WCTe (Cmc21)

WCTe was modelled from MoCTe (Cmc21; itself made from WP2 by substitution) by replacing Mo by W.

GPAW relaxed the cell in PBE+D3(BJ), with GPAW's PBE PAW data sets, plane waves to 550 eV, Gaussian smearing of 0.1 eV, D3(BJ) dispersion.

Computing times, on virtual CPUs of a shared server
Method | k-points | One run
PBE+D3(BJ) (GPAW) | 12×12×7 | 2.1 min on 6 CPUs
r2SCAN (GPAW) | 12×12×7 | 5.6 min on 8 CPUs
One run is the wall time to compute the 6-atom cell from scratch, at fixed geometry with those k-points, plus any analysis of its bands, orbitals and charges, which differs between methods.

The density of states is a broadened average over interpolated bands, and can be 20% or more from the value at the Fermi level itself. The formation energy's elemental references include diamond-cubic C.

Method | Formation energy (eV/atom) | Volume per atom (Å³) | Density of states at E_F (states/eV per atom)
PBE+D3(BJ) | 0.583 | 16.50 | 0.49

It has no band gap in PBE+D3(BJ), and the states at the Fermi level are mainly W d and Te p.

In PBE+D3(BJ) it is unstable against its elements.

The crystal is orthorhombic, Cmc21 (No. 36), with a = 2.963 Å, b = 13.851 Å, c = 4.825 Å. Its sites are C 4a (0, 0.0496, 0.861); W 4a (0, 0.4509, 0.033); Te 4a (0, 0.1728, 0.189).